Crystal record: LaCoPt2Al2 (Cccm)

This crystal was built from LaPt3Al2 (P6/mmm) by replacing 33.3% of the Pt by Co in an ordered pattern.

The geometry is from PBEsol (420 eV cutoff) under symmetry constraints. Values from the machine-learned potential PET-OMat-S and r2SCAN follow a separate relaxation.

Computing times, on virtual CPUs of a shared AMD EPYC server
Method | k-points | One run
PBEsol | 7×7×4 | 63 s on 1 CPU
r2SCAN | 7×7×4 | 64 s on 1 CPU
PET-OMat-S | n/a | under 1 s on 1 CPU
PBEsol+DMFT (w2dynamics) | 8×8×4 | not given
One run is the wall time to compute the 12-atom cell from scratch, at fixed geometry with those k-points, plus any analysis of its bands, orbitals and charges, which differs between methods. DMFT's k-points and times are for primitive cells, which can have fewer atoms, and one run covers its bands and all the iterations of its loop.

The properties listed below are for a state with no moment on Co. The density of states is a broadened average over interpolated bands, and can be 20% or more from the value at the Fermi level itself.

The crystal is orthorhombic (Cccm). Its primitive cell in extended XYZ format, in Å:
12
Lattice="0 2.797 -4.7622 0 2.7256 4.721 7.7531 0 0" pbc="T T T"
Al 0 2.801 1.53
Al 3.877 2.801 1.53
Al 0 2.722 -1.572
Al 3.877 2.722 -1.572
La 0 0 0
La 3.877 0 0
Co 1.938 1.398 -2.381
Co 5.815 2.761 -0.021
Pt 5.815 1.398 -2.381
Pt 1.938 2.761 -0.021
Pt 1.938 1.363 2.36
Pt 5.815 1.363 2.36

Property | PBEsol | PET-OMat-S | r2SCAN
Formation energy (eV/atom) | −0.864 | −0.881 | −0.894
Volume per atom (Å³) | 16.92 | 17.51 | 17.22
Bulk modulus (GPa) | 151 | 133 | 149
Density of states within 0.4 eV of E_F (states/eV per atom) | 0.51 | n/a | 0.44
Shear modulus (GPa) | 77 | 70 | 75
Debye temperature from elasticity (K) | 349 | 336 | 348

It has no band gap in PBEsol. Dynamical mean-field theory (PBEsol+DMFT in w2dynamics; U = 7.3 eV and J = 0.88 eV on Co d; no 4f states) describes the paramagnet at 600 K. Such results depend on U and J. The paramagnet is a Fermi liquid. It has a mass enhancement of 1.2 and no large unscreened d moment.

At 0 K, PET-OMat-S finds it unstable, with imaginary vibration in a supercell of 48 atoms (down to 28i cm⁻¹).